Monoclinic MoTaSnS6 from first principles

MoTaSnS6 was modelled from HfTaSnS6 (Cm; itself made from SnS2 by substitution) by replacing Hf by Mo.

r2SCAN+rVV10: meta-GGA DFT (our DFT code), gave the structure
HSE06: hybrid DFT (our DFT code), at the r2SCAN+rVV10 geometry
rVV10: plane-wave DFT (our DFT code), relaxed for itself

Computing times, on virtual CPUs of a shared AMD EPYC server
Method | k-points | One run
r2SCAN+rVV10 (our DFT code) | 9×6×9 | 3.4 min on 1 CPU
r2SCAN+rVV10 (VASP) | 9×6×9 | not given
rVV10 (our DFT code) | 9×6×9 | 2 min on 1 CPU
OFR2 (VASP) | 9×6×9 | not given
r2SCAN+SOC (our DFT code) | 9×6×9 | 2.1 min on 4 CPUs
HSE06 (our DFT code) | 9×6×9 | 92 s on 12 CPUs
One run is the wall time to compute the 9-atom cell from scratch, at fixed geometry with those k-points, plus any analysis of its bands, orbitals and charges, which differs between methods.

A machine-learned potential finds that this structure, once disturbed, distorts and gains at least 19 meV per atom. The formation energy's elemental references include the S8 molecule. HSE06 tends to make a metal's bands too wide and its moments too large, so a GGA is often nearer to measurement. The density of states is a broadened average over interpolated bands, and can be 20% or more from the value at the Fermi level itself.

data_MoTaSnS6
_symmetry_space_group_name_H-M 'Cm'
_symmetry_Int_Tables_number 8
_cell_length_a 18.222
_cell_length_b 3.412
_cell_length_c 5.833
_cell_angle_alpha 90
_cell_angle_beta 90.37
_cell_angle_gamma 90
loop_
_atom_site_label
_atom_site_fract_x
_atom_site_fract_y
_atom_site_fract_z
S1 0.5479 0 0.2359
S2 0.445 0 0.7256
S3 0.8862 0 0.2764
S4 0.787 0 0.767
S5 0.2326 0 0.2449
S6 0.1021 0 0.7502
Sn1 0.6671 0 0.9956
Mo1 0.3483 0 0.0087
Ta1 0.9837 0 0.9958

Property | Method and value
Formation energy (eV/atom) | r2SCAN+rVV10 gives −0.872, rVV10 gives −0.780
Volume per atom (Å³) | r2SCAN+rVV10 gives 20.15, rVV10 gives 20.72
Density of states at E_F (states/eV per atom) | r2SCAN+rVV10 gives 0.34, HSE06 gives 0.21, rVV10 gives 0.39

It has no band gap in r2SCAN+rVV10, and the states at the Fermi level are mainly S p and Mo d. It has none in HSE06 either.